Relaxed structures: In2AsSb

The As and Sb atoms of In2AsSb were arranged in different patterns on the sites that they share. All patterns used one cell of 16 atoms with 8 of these sites, and the atoms and the lattice relaxed.

In2AsSb (P-4m2), relaxed in r2SCAN (VASP):
{"group": "P-4m2", "cell": {"a": 4.479, "c": 6.342}, "sites": [["As", "1c", 0.5, 0.5, 0.5], ["In", "2g", 0, 0.5, 0.2667], ["Sb", "1a", 0, 0, 0]]}

In2AsSb (Ima2), relaxed in r2SCAN (VASP):
{"group": "Ima2", "cell": {"a": 8.961, "b": 8.967, "c": 12.674}, "sites": [["As", "4a", 0, 0, 0.3745], ["As", "4b", 0.25, 0.2481, 0.1243], ["In", "4b", 0.25, 0.0068, 0.2543], ["In", "4b", 0.25, 0.0102, 0.7445], ["In", "8c", 0.0082, 0.2406, 0.4996], ["Sb", "4a", 0, 0, 0.8751], ["Sb", "4b", 0.25, 0.7499, 0.1247]]}

In2AsSb (F-43m), relaxed in r2SCAN (VASP):
{"group": "F-43m", "cell": {"a": 12.679}, "sites": [["As", "16e", 0.125, 0.125, 0.375], ["In", "4c", 0.25, 0.25, 0.25], ["In", "4d", 0.25, 0.25, 0.75], ["In", "24f", 0, 0, 0.2595], ["Sb", "16e", 0.1243, 0.1243, 0.8757]]}
